Relaxed structures: BaPtSi3

In BaPtSi3, every Si atom was replaced by Al, Ge, Sn or Pb. Each began in the structure of BaPtSi3, and the atoms and the lattice relaxed within its symmetry.

BaPtSi3 (I4mm), relaxed in optPBE-vdW (VASP):
{"group": "I4mm", "cell": {"a": 4.475, "c": 10.114}, "sites": [["Ba", "2a", 0, 0, 0.9926], ["Pt", "2a", 0, 0, 0.6402], ["Si", "2a", 0, 0, 0.3847], ["Si", "4b", 0, 0.5, 0.2478]]}

BaPtSi3 (I4mm), relaxed in r2SCAN+SOC (our DFT code):
{"group": "I4mm", "cell": {"a": 4.421, "c": 10.058}, "sites": [["Ba", "2a", 0, 0, 0.9919], ["Pt", "2a", 0, 0, 0.6406], ["Si", "2a", 0, 0, 0.3857], ["Si", "4b", 0, 0.5, 0.2475]]}

BaPtSi3 (I4mm), relaxed in optB88-vdW (CP2K):
{"group": "I4mm", "cell": {"a": 4.483, "c": 10.106}, "sites": [["Ba", "2a", 0, 0, 0.9928], ["Pt", "2a", 0, 0, 0.6404], ["Si", "2a", 0, 0, 0.3843], ["Si", "4b", 0, 0.5, 0.2478]]}

BaPtAl3 (I4mm), relaxed in PBEsol (our DFT code):
{"group": "I4mm", "cell": {"a": 4.452, "c": 10.921}, "sites": [["Al", "2a", 0, 0, 0.3972], ["Al", "4b", 0, 0.5, 0.2442], ["Ba", "2a", 0, 0, 0.9966], ["Pt", "2a", 0, 0, 0.6309]]}

BaPtAl3 (I4mm), relaxed in LDA (GPAW):
{"group": "I4mm", "cell": {"a": 4.432, "c": 10.818}, "sites": [["Al", "2a", 0, 0, 0.3974], ["Al", "4b", 0, 0.5, 0.2439], ["Ba", "2a", 0, 0, 0.9963], ["Pt", "2a", 0, 0, 0.6315]]}

BaPtAl3 (I4mm), relaxed in optPBE-vdW (VASP):
{"group": "I4mm", "cell": {"a": 4.514, "c": 11.088}, "sites": [["Al", "2a", 0, 0, 0.395], ["Al", "4b", 0, 0.5, 0.2451], ["Ba", "2a", 0, 0, 0.9969], ["Pt", "2a", 0, 0, 0.6311]]}

BaPtAl3 (I4mm), relaxed in r2SCAN+SOC (our DFT code):
{"group": "I4mm", "cell": {"a": 4.484, "c": 11.007}, "sites": [["Al", "2a", 0, 0, 0.3964], ["Al", "4b", 0, 0.5, 0.244], ["Ba", "2a", 0, 0, 0.9971], ["Pt", "2a", 0, 0, 0.6315]]}

BaPtAl3 (I4mm), relaxed in HSE06 (our DFT code):
{"group": "I4mm", "cell": {"a": 4.501, "c": 10.942}, "sites": [["Al", "2a", 0, 0, 0.3971], ["Al", "4b", 0, 0.5, 0.2433], ["Ba", "2a", 0, 0, 0.9969], ["Pt", "2a", 0, 0, 0.6324]]}

BaPtGe3 (I4mm), relaxed in LDA (GPAW):
{"group": "I4mm", "cell": {"a": 4.519, "c": 10.11}, "sites": [["Ba", "2a", 0, 0, 0.9908], ["Ge", "2a", 0, 0, 0.3921], ["Ge", "4b", 0, 0.5, 0.2454], ["Pt", "2a", 0, 0, 0.6395]]}

BaPtGe3 (I4mm), relaxed in optPBE-vdW (VASP):
{"group": "I4mm", "cell": {"a": 4.652, "c": 10.392}, "sites": [["Ba", "2a", 0, 0, 0.9917], ["Ge", "2a", 0, 0, 0.3914], ["Ge", "4b", 0, 0.5, 0.2453], ["Pt", "2a", 0, 0, 0.6394]]}

BaPtGe3 (I4mm), relaxed in r2SCAN+SOC (our DFT code):
{"group": "I4mm", "cell": {"a": 4.588, "c": 10.265}, "sites": [["Ba", "2a", 0, 0, 0.9909], ["Ge", "2a", 0, 0, 0.3918], ["Ge", "4b", 0, 0.5, 0.2451], ["Pt", "2a", 0, 0, 0.6403]]}

BaPtSn3 (I4mm), relaxed in LDA (GPAW):
{"group": "I4mm", "cell": {"a": 4.846, "c": 10.927}, "sites": [["Ba", "2a", 0, 0, 0.9884], ["Pt", "2a", 0, 0, 0.641], ["Sn", "2a", 0, 0, 0.4035], ["Sn", "4b", 0, 0.5, 0.2401]]}

BaPtSn3 (I4mm), relaxed in optPBE-vdW (VASP):
{"group": "I4mm", "cell": {"a": 4.99, "c": 11.3}, "sites": [["Ba", "2a", 0, 0, 0.9893], ["Pt", "2a", 0, 0, 0.6402], ["Sn", "2a", 0, 0, 0.4038], ["Sn", "4b", 0, 0.5, 0.2399]]}

BaPtSn3 (I4mm), relaxed in r2SCAN+SOC (our DFT code):
{"group": "I4mm", "cell": {"a": 4.93, "c": 11.136}, "sites": [["Ba", "2a", 0, 0, 0.9882], ["Pt", "2a", 0, 0, 0.6412], ["Sn", "2a", 0, 0, 0.4039], ["Sn", "4b", 0, 0.5, 0.2399]]}

BaPtPb3 (I4mm), relaxed in LDA (GPAW):
{"group": "I4mm", "cell": {"a": 4.994, "c": 11.312}, "sites": [["Ba", "2a", 0, 0, 0.9884], ["Pb", "2a", 0, 0, 0.4066], ["Pb", "4b", 0, 0.5, 0.2386], ["Pt", "2a", 0, 0, 0.6408]]}

BaPtPb3 (I4mm), relaxed in optPBE-vdW (VASP):
{"group": "I4mm", "cell": {"a": 5.144, "c": 11.81}, "sites": [["Ba", "2a", 0, 0, 0.9913], ["Pb", "2a", 0, 0, 0.4068], ["Pb", "4b", 0, 0.5, 0.2386], ["Pt", "2a", 0, 0, 0.6378]]}

BaPtPb3 (I4mm), relaxed in r2SCAN+SOC (our DFT code):
{"group": "I4mm", "cell": {"a": 5.107, "c": 11.447}, "sites": [["Ba", "2a", 0, 0, 0.987], ["Pb", "2a", 0, 0, 0.4071], ["Pb", "4b", 0, 0.5, 0.2381], ["Pt", "2a", 0, 0, 0.6428]]}

BaPtPb3 (I4mm), relaxed in optB88-vdW (CP2K):
{"group": "I4mm", "cell": {"a": 5.21, "c": 11.896}, "sites": [["Ba", "2a", 0, 0, 0.9903], ["Pb", "2a", 0, 0, 0.4083], ["Pb", "4b", 0, 0.5, 0.2375], ["Pt", "2a", 0, 0, 0.6394]]}

BaPtAl3 (I4mm), held on the lattice of BaPtSi3, relaxed in r2SCAN (our DFT code):
{"group": "I4mm", "cell": {"a": 4.428, "c": 10.056}, "sites": [["Al", "2a", 0, 0, 0.3928], ["Al", "4b", 0, 0.5, 0.2453], ["Ba", "2a", 0, 0, 0.9966], ["Pt", "2a", 0, 0, 0.633]]}

BaPtAl3 (I4mm), held on the lattice of BaPtSi3, relaxed in PBEsol (our DFT code):
{"group": "I4mm", "cell": {"a": 4.39, "c": 9.948}, "sites": [["Al", "2a", 0, 0, 0.3927], ["Al", "4b", 0, 0.5, 0.2455], ["Ba", "2a", 0, 0, 0.9966], ["Pt", "2a", 0, 0, 0.6327]]}

BaPtAl3 (I4mm), held on the lattice of BaPtSi3, relaxed in LDA (GPAW):
{"group": "I4mm", "cell": {"a": 4.377, "c": 9.899}, "sites": [["Al", "2a", 0, 0, 0.3929], ["Al", "4b", 0, 0.5, 0.2452], ["Ba", "2a", 0, 0, 0.9964], ["Pt", "2a", 0, 0, 0.6333]]}

BaPtAl3 (I4mm), held on the lattice of BaPtSi3, relaxed in optPBE-vdW (VASP):
{"group": "I4mm", "cell": {"a": 4.475, "c": 10.114}, "sites": [["Al", "2a", 0, 0, 0.3918], ["Al", "4b", 0, 0.5, 0.2458], ["Ba", "2a", 0, 0, 0.9965], ["Pt", "2a", 0, 0, 0.6331]]}

BaPtAl3 (I4mm), held on the lattice of BaPtSi3, relaxed in r2SCAN+SOC (our DFT code):
{"group": "I4mm", "cell": {"a": 4.421, "c": 10.059}, "sites": [["Al", "2a", 0, 0, 0.3934], ["Al", "4b", 0, 0.5, 0.245], ["Ba", "2a", 0, 0, 0.9966], ["Pt", "2a", 0, 0, 0.633]]}

BaPtAl3 (I4mm), held on the lattice of BaPtSi3, relaxed in HSE06 (our DFT code):
{"group": "I4mm", "cell": {"a": 4.398, "c": 10.054}, "sites": [["Al", "2a", 0, 0, 0.3936], ["Al", "4b", 0, 0.5, 0.245], ["Ba", "2a", 0, 0, 0.9966], ["Pt", "2a", 0, 0, 0.6328]]}
